Relaxed structures: HfTaGe

In HfTaGe, a fraction x of the Hf atoms was replaced by Nb. Every composition used one cell of 12 atoms with 4 of these sites, and the atoms and the lattice relaxed.

HfTaGe (I4/mmm), relaxed in r2SCAN (our DFT code):
{"group": "I4/mmm", "cell": {"a": 3.853, "c": 14.735}, "sites": [["Ge", "4e", 0, 0, 0.3644], ["Hf", "4e", 0, 0, 0.1766], ["Ta", "4c", 0, 0.5, 0]]}

HfTaGe (I4/mmm), relaxed in GAM (VASP):
{"group": "I4/mmm", "cell": {"a": 3.851, "c": 14.721}, "sites": [["Ge", "4e", 0, 0, 0.3668], ["Hf", "4e", 0, 0, 0.1771], ["Ta", "4c", 0, 0.5, 0]]}

HfTaGe (I4/mmm), relaxed in optB88-vdW (CP2K):
{"group": "I4/mmm", "cell": {"a": 3.879, "c": 14.824}, "sites": [["Ge", "4e", 0, 0, 0.3635], ["Hf", "4e", 0, 0, 0.1762], ["Ta", "4c", 0, 0.5, 0]]}

Hf3NbTa4Ge4 (Amm2), relaxed in PBEsol (our DFT code):
{"group": "Amm2", "cell": {"a": 5.394, "b": 5.395, "c": 14.549}, "sites": [["Ge", "2a", 0, 0, 0.3627], ["Ge", "2a", 0, 0, 0.6367], ["Ge", "2b", 0.5, 0, 0.1365], ["Ge", "2b", 0.5, 0, 0.8646], ["Hf", "2a", 0, 0, 0.8233], ["Hf", "2b", 0.5, 0, 0.323], ["Hf", "2b", 0.5, 0, 0.6761], ["Nb", "2a", 0, 0, 0.1755], ["Ta", "8f", 0.2502, 0.2497, 0.5004]]}

Hf3NbTa4Ge4 (Amm2), relaxed in HSE06 (our DFT code):
{"group": "Amm2", "cell": {"a": 5.431, "b": 5.431, "c": 14.628}, "sites": [["Ge", "2a", 0, 0, 0.3635], ["Ge", "2a", 0, 0, 0.6361], ["Ge", "2b", 0.5, 0, 0.1359], ["Ge", "2b", 0.5, 0, 0.8653], ["Hf", "2a", 0, 0, 0.8229], ["Hf", "2b", 0.5, 0, 0.3224], ["Hf", "2b", 0.5, 0, 0.676], ["Nb", "2a", 0, 0, 0.1759], ["Ta", "8f", 0.2502, 0.2498, 0.5005]]}

HfNbTa2Ge2 (Cmcm), relaxed in PBEsol (our DFT code):
{"group": "Cmcm", "cell": {"a": 5.378, "b": 14.44, "c": 5.38}, "sites": [["Ge", "4c", 0, 0.1115, 0.25], ["Ge", "4c", 0, 0.3862, 0.25], ["Hf", "4c", 0, 0.4264, 0.75], ["Nb", "4c", 0, 0.0754, 0.75], ["Ta", "8d", 0.25, 0.25, 0]]}

HfNbTa2Ge2 (Cmcm), relaxed in GAM (VASP):
{"group": "Cmcm", "cell": {"a": 5.401, "b": 14.539, "c": 5.401}, "sites": [["Ge", "4c", 0, 0.1145, 0.25], ["Ge", "4c", 0, 0.3836, 0.25], ["Hf", "4c", 0, 0.4274, 0.75], ["Nb", "4c", 0, 0.074, 0.75], ["Ta", "8d", 0.25, 0.25, 0]]}

HfNbTa2Ge2 (Cmcm), relaxed in HSE06 (our DFT code):
{"group": "Cmcm", "cell": {"a": 5.411, "b": 14.496, "c": 5.414}, "sites": [["Ge", "4c", 0, 0.1118, 0.25], ["Ge", "4c", 0, 0.3859, 0.25], ["Hf", "4c", 0, 0.4264, 0.75], ["Nb", "4c", 0, 0.0754, 0.75], ["Ta", "8d", 0.25, 0.25, 0]]}

HfNbTa2Ge2 (Cmcm), relaxed in optB88-vdW (CP2K):
{"group": "Cmcm", "cell": {"a": 5.454, "b": 14.606, "c": 5.457}, "sites": [["Ge", "4c", 0, 0.1128, 0.25], ["Ge", "4c", 0, 0.3895, 0.25], ["Hf", "4c", 0, 0.0745, 0.75], ["Nb", "4c", 0, 0.4234, 0.75], ["Ta", "8d", 0.25, 0.25, 0]]}

HfNb3Ta4Ge4 (Amm2), relaxed in PBEsol (our DFT code):
{"group": "Amm2", "cell": {"a": 5.365, "b": 5.366, "c": 14.323}, "sites": [["Ge", "2a", 0, 0, 0.3612], ["Ge", "2a", 0, 0, 0.6403], ["Ge", "2b", 0.5, 0, 0.1375], ["Ge", "2b", 0.5, 0, 0.8614], ["Hf", "2b", 0.5, 0, 0.3235], ["Nb", "2a", 0, 0, 0.1741], ["Nb", "2a", 0, 0, 0.8264], ["Nb", "2b", 0.5, 0, 0.6745], ["Ta", "8f", 0.25, 0.2495, 0.5003]]}

HfNb3Ta4Ge4 (Amm2), relaxed in HSE06 (our DFT code):
{"group": "Amm2", "cell": {"a": 5.398, "b": 5.399, "c": 14.349}, "sites": [["Ge", "2a", 0, 0, 0.3613], ["Ge", "2a", 0, 0, 0.6404], ["Ge", "2b", 0.5, 0, 0.1377], ["Ge", "2b", 0.5, 0, 0.8614], ["Hf", "2b", 0.5, 0, 0.3233], ["Nb", "2a", 0, 0, 0.1738], ["Nb", "2a", 0, 0, 0.8266], ["Nb", "2b", 0.5, 0, 0.6742], ["Ta", "8f", 0.25, 0.2495, 0.5003]]}

NbTaGe (Fmmm), relaxed in r2SCAN (our DFT code):
{"group": "Fmmm", "cell": {"a": 5.387, "b": 5.389, "c": 14.28}, "sites": [["Ge", "8i", 0, 0, 0.3598], ["Nb", "8i", 0, 0, 0.1743], ["Ta", "8e", 0.25, 0.25, 0]]}

NbTaGe (Fmmm), relaxed in PBEsol (our DFT code):
{"group": "Fmmm", "cell": {"a": 5.347, "b": 5.348, "c": 14.223}, "sites": [["Ge", "8i", 0, 0, 0.3599], ["Nb", "8i", 0, 0, 0.1746], ["Ta", "8e", 0.25, 0.25, 0]]}

NbTaGe (Fmmm), relaxed in HSE06 (our DFT code):
{"group": "Fmmm", "cell": {"a": 5.371, "b": 5.373, "c": 14.256}, "sites": [["Ge", "8i", 0, 0, 0.3599], ["Nb", "8i", 0, 0, 0.1753], ["Ta", "8e", 0.25, 0.25, 0]]}
